Relaxed structures: GaAlN2

Hydrostatic pressure was applied to GaAlN2. The atoms and the lattice relaxed at each pressure.

GaAlN2 (P-4m2), relaxed in r2SCAN (VASP):
{"group": "P-4m2", "cell": {"a": 3.14, "c": 8.855}, "sites": [["Al", "2g", 0, 0.5, 0.8792], ["Ga", "2g", 0, 0.5, 0.3706], ["N", "1a", 0, 0, 0], ["N", "1d", 0, 0, 0.5], ["N", "2f", 0.5, 0.5, 0.2401]]}

GaAlN2 (P-4m2), relaxed in SG4 (VASP):
{"group": "P-4m2", "cell": {"a": 3.135, "c": 8.834}, "sites": [["Al", "2g", 0, 0.5, 0.8789], ["Ga", "2g", 0, 0.5, 0.371], ["N", "1a", 0, 0, 0], ["N", "1d", 0, 0, 0.5], ["N", "2f", 0.5, 0.5, 0.2411]]}

GaAlN2 (P-4m2), at 2.5 GPa, relaxed in r2SCAN (VASP):
{"group": "P-4m2", "cell": {"a": 3.128, "c": 8.818}, "sites": [["Al", "2g", 0, 0.5, 0.8793], ["Ga", "2g", 0, 0.5, 0.3706], ["N", "1a", 0, 0, 0], ["N", "1d", 0, 0, 0.5], ["N", "2f", 0.5, 0.5, 0.24]]}

GaAlN2 (P-4m2), at 2.5 GPa, relaxed in PBEsol (VASP):
{"group": "P-4m2", "cell": {"a": 3.128, "c": 8.813}, "sites": [["Al", "2g", 0, 0.5, 0.8787], ["Ga", "2g", 0, 0.5, 0.3712], ["N", "1a", 0, 0, 0], ["N", "1d", 0, 0, 0.5], ["N", "2f", 0.5, 0.5, 0.2414]]}

GaAlN2 (P-4m2), at 2.5 GPa, relaxed in SG4 (VASP):
{"group": "P-4m2", "cell": {"a": 3.123, "c": 8.796}, "sites": [["Al", "2g", 0, 0.5, 0.8789], ["Ga", "2g", 0, 0.5, 0.371], ["N", "1a", 0, 0, 0], ["N", "1d", 0, 0, 0.5], ["N", "2f", 0.5, 0.5, 0.2411]]}

GaAlN2 (P-4m2), at 5 GPa, relaxed in r2SCAN (VASP):
{"group": "P-4m2", "cell": {"a": 3.116, "c": 8.783}, "sites": [["Al", "2g", 0, 0.5, 0.8793], ["Ga", "2g", 0, 0.5, 0.3705], ["N", "1a", 0, 0, 0], ["N", "1d", 0, 0, 0.5], ["N", "2f", 0.5, 0.5, 0.24]]}

GaAlN2 (P-4m2), at 5 GPa, relaxed in PBEsol (VASP):
{"group": "P-4m2", "cell": {"a": 3.116, "c": 8.777}, "sites": [["Al", "2g", 0, 0.5, 0.8788], ["Ga", "2g", 0, 0.5, 0.3711], ["N", "1a", 0, 0, 0], ["N", "1d", 0, 0, 0.5], ["N", "2f", 0.5, 0.5, 0.2413]]}

GaAlN2 (P-4m2), at 5 GPa, relaxed in SG4 (VASP):
{"group": "P-4m2", "cell": {"a": 3.111, "c": 8.76}, "sites": [["Al", "2g", 0, 0.5, 0.8789], ["Ga", "2g", 0, 0.5, 0.371], ["N", "1a", 0, 0, 0], ["N", "1d", 0, 0, 0.5], ["N", "2f", 0.5, 0.5, 0.2411]]}

GaAlN2 (P-4m2), at 7.5 GPa, relaxed in r2SCAN (VASP):
{"group": "P-4m2", "cell": {"a": 3.105, "c": 8.749}, "sites": [["Al", "2g", 0, 0.5, 0.8794], ["Ga", "2g", 0, 0.5, 0.3705], ["N", "1a", 0, 0, 0], ["N", "1d", 0, 0, 0.5], ["N", "2f", 0.5, 0.5, 0.24]]}

GaAlN2 (P-4m2), at 7.5 GPa, relaxed in PBEsol (VASP):
{"group": "P-4m2", "cell": {"a": 3.105, "c": 8.742}, "sites": [["Al", "2g", 0, 0.5, 0.8788], ["Ga", "2g", 0, 0.5, 0.3711], ["N", "1a", 0, 0, 0], ["N", "1d", 0, 0, 0.5], ["N", "2f", 0.5, 0.5, 0.2413]]}

GaAlN2 (P-4m2), at 7.5 GPa, relaxed in SG4 (VASP):
{"group": "P-4m2", "cell": {"a": 3.099, "c": 8.725}, "sites": [["Al", "2g", 0, 0.5, 0.879], ["Ga", "2g", 0, 0.5, 0.3709], ["N", "1a", 0, 0, 0], ["N", "1d", 0, 0, 0.5], ["N", "2f", 0.5, 0.5, 0.241]]}

GaAlN2 (P-4m2), at 10 GPa, relaxed in r2SCAN (VASP):
{"group": "P-4m2", "cell": {"a": 3.095, "c": 8.717}, "sites": [["Al", "2g", 0, 0.5, 0.8794], ["Ga", "2g", 0, 0.5, 0.3705], ["N", "1a", 0, 0, 0], ["N", "1d", 0, 0, 0.5], ["N", "2f", 0.5, 0.5, 0.2399]]}

GaAlN2 (P-4m2), at 10 GPa, relaxed in PBEsol (VASP):
{"group": "P-4m2", "cell": {"a": 3.094, "c": 8.709}, "sites": [["Al", "2g", 0, 0.5, 0.8788], ["Ga", "2g", 0, 0.5, 0.371], ["N", "1a", 0, 0, 0], ["N", "1d", 0, 0, 0.5], ["N", "2f", 0.5, 0.5, 0.2412]]}

GaAlN2 (P-4m2), at 10 GPa, relaxed in SG4 (VASP):
{"group": "P-4m2", "cell": {"a": 3.088, "c": 8.693}, "sites": [["Al", "2g", 0, 0.5, 0.879], ["Ga", "2g", 0, 0.5, 0.3709], ["N", "1a", 0, 0, 0], ["N", "1d", 0, 0, 0.5], ["N", "2f", 0.5, 0.5, 0.241]]}
